Hexagonal WNiAu from first principles

The starting structure is that of MnRhSi (Pnma), with Rh replaced by Ni, Si replaced by Au, and Mn replaced by W.

VASP relaxed the atoms and the lattice in PBE, with PBE PAW potentials (Ni_pv, W_sv, Au), a 520 eV cutoff, Gaussian smearing of 0.1 eV and 5×6×4 k-points along the computed cell's own vectors. The spins are collinear and spin–orbit coupling is left out, so no moment has an orbital part. An atom's moment is the part within a sphere round it, so the atoms' moments needn't add up to the cell's.

Computing times, on virtual CPUs of a shared Intel Xeon server
Method | k-points | Work | Runs | Total CPU time
PBE (VASP) | 5×6×4 | 1 cell of 12 atoms, relaxed | 5 | 3.7 h
A total includes any relaxation, mostly from another method's geometry, and further runs for band edges, spin states, other properties or references, whose cells and meshes can differ.

The atoms moved far, or the cell changed much in shape, as it relaxed. So its bonds may not be those of the starting structure. The PBE formation energy is against the pure elements, each relaxed by the same method, and has no fitted corrections. In a test on known compounds, such values lay typically 0.05 eV per atom from measured enthalpies, and over 0.18 in one case of ten.

The crystal is hexagonal, P63/mmc (No. 194), with a = 4.372 Å, c = 5.245 Å. These and the sites are of the conventional cell, and the computed one has 12 atoms.

Element | Site | Position | Spin moment in PBE (μB)
Ni | 2c | 1/3, 2/3, 1/4 | 0.00
W | 2a | 0, 0, 0 | 0.00
Au | 2d | 2/3, 1/3, 1/4 | 0.00

Net spin moment of the 12-atom cell: PBE gives 0.00 μB
Formation energy: PBE gives 0.139 eV/atom
Volume: PBE gives 14.47 Å³ per atom

In PBE the state given has no atom with a moment of 0.1 μB or more, and no gap or one of under 0.1 eV. Its spins started with sizes of 1.5 μB on Ni. The crystal was first relaxed from a start with parallel spins, and two other patterns of signs were then tried at that geometry. Both ended with much the same moments as the first. An order that wasn't tried may lie lower. The relaxation kept the symmetry of the atoms and their starting spins. Any distortions of under 0.02 Å were then averaged out. The crystal started in the space group Pnma and ended in P63/mmc.

As the formation energy is positive, the crystal is unstable against its elements in this method.